Computed properties of Y2Ag (P-62m)

Y2Ag was derived from Ca2Ag (I4/mcm; itself a constructed crystal) by relaxing it anew from a structure of space group P-62m, then replacing Ca by Y.

We optimised the atoms and lattice with plane-wave r2SCAN in VASP, keeping the symmetry. We then ran the hybrid HSE06 (VASP) on the result. For comparison we relaxed it with PBEsol (VASP) and the machine-learned potential PET-OMat-S.

Computing times, on virtual CPUs of a shared Intel Xeon server
Method | k-points | One run
r2SCAN (VASP) | 4×4×7 | not given
r2SCAN (GPAW) | 4×4×7 | 2 min on 8 CPUs
PBEsol (VASP) | 4×4×7 | not given
rMS-RPBEl (VASP) | 4×4×7 | not given
r2SCAN+rVV10 (VASP) | 4×4×7 | not given
HSE06 (VASP) | 4×4×6 | not given
PET-OMat-S | n/a | under 1 s on 1 CPU
One run is the wall time to compute the 9-atom cell from scratch, at fixed geometry with those k-points, plus any analysis of its bands, orbitals and charges, which differs between methods. HSE06 (VASP) takes its exact exchange from every second k-point along each axis.

HSE06 tends to make a metal's bands too wide and its moments too large, so a GGA is often nearer to measurement. The density of states is a broadened average over interpolated bands, and can be 20% or more from the value at the Fermi level itself.

The crystal is hexagonal (P-62m). Its primitive cell in extended XYZ format, in Å:
9
Lattice="7.574 0 0 -3.787 6.5593 0 0 0 4.9908" pbc="T T T"
Y 3.062 0 0
Y 2.256 3.907 0
Y -1.531 2.652 0
Y 5.578 0 2.495
Y 0.998 1.729 2.495
Y -2.789 4.83 2.495
Ag 0 0 0
Ag 0 4.373 2.495
Ag 3.787 2.186 2.495

Formation energy (eV/atom): r2SCAN gives −0.199, PBEsol gives −0.179, PET-OMat-S gives −0.182
Volume per atom (Å³): r2SCAN gives 27.55, PBEsol gives 26.29, PET-OMat-S gives 27.64
Density of states within 0.4 eV of E_F (states/eV per atom): r2SCAN gives 0.80, HSE06 gives 0.54, PBEsol gives 0.98

It has no band gap in r2SCAN, and the states at the Fermi level are mainly Y d. It has none in HSE06 either.

At 0 K, PET-OMat-S finds almost no stiffness against one strain.